Ta2Nb6SbAsP6 (Fmm2)

Ta2Nb6SbAsP6 was built from TaNb3AsP3 (Pmm2; itself made from NbP by substitution) by replacing 50% of the As by Sb in an ordered pattern.

We optimised the atoms and lattice with plane-wave PBEsol in VASP, keeping the symmetry. For comparison we relaxed it with the machine-learned potential PET-OMat-S.

Computing times, on virtual CPUs of a shared server
Method | k-points | One run
PBEsol (VASP) | 7×7×7 | 5 min on 12 CPUs
LAK (VASP) | 7×7×7 | 9.9 min on 16 CPUs
PET-OMat-S | n/a | under 1 s on 1 CPU
One run is the wall time to compute the 16-atom cell from scratch, at fixed geometry with those k-points, plus any analysis of its bands, orbitals and charges, which differs between methods.

The formation energy's elemental references include orthorhombic P.

data_Ta2Nb6SbAsP6
_symmetry_space_group_name_H-M 'Fmm2'
_symmetry_Int_Tables_number 42
_cell_length_a 6.707
_cell_length_b 6.782
_cell_length_c 23.018
_cell_angle_alpha 90
_cell_angle_beta 90
_cell_angle_gamma 90
loop_
_atom_site_label
_atom_site_fract_x
_atom_site_fract_y
_atom_site_fract_z
P1 0.25 0.25 0.4586
P2 0 0.2502 0.3378
P3 0.2545 0 0.0799
Sb1 0 0 0.706
As1 0 0 0.21
Nb1 0.25 0.25 0.2573
Nb2 0 0 0.998
Nb3 0 0 0.4976
Nb4 0 0.2394 0.118
Ta1 0.2497 0 0.3773

Ta has 6 P at 2.52 to 2.55 Å.

Method | Formation energy (eV/atom) | Volume per atom (Å³) | Bulk modulus (GPa)
PBEsol | −0.885 | 16.36 | n/a
PET-OMat-S | −0.785 | 16.99 | 177

It has no band gap in PBEsol. Local-orbital vdW-DF2 in the program SIESTA disagrees on the volume per atom, giving 18.20 Å³.

At 0 K, PET-OMat-S finds no imaginary vibration in a supercell of 64 atoms. Its PBEsol energy of mixing from TaNb3AsP3 and TaNb3SbP3 in the Pmm2 structure is +14 meV/atom.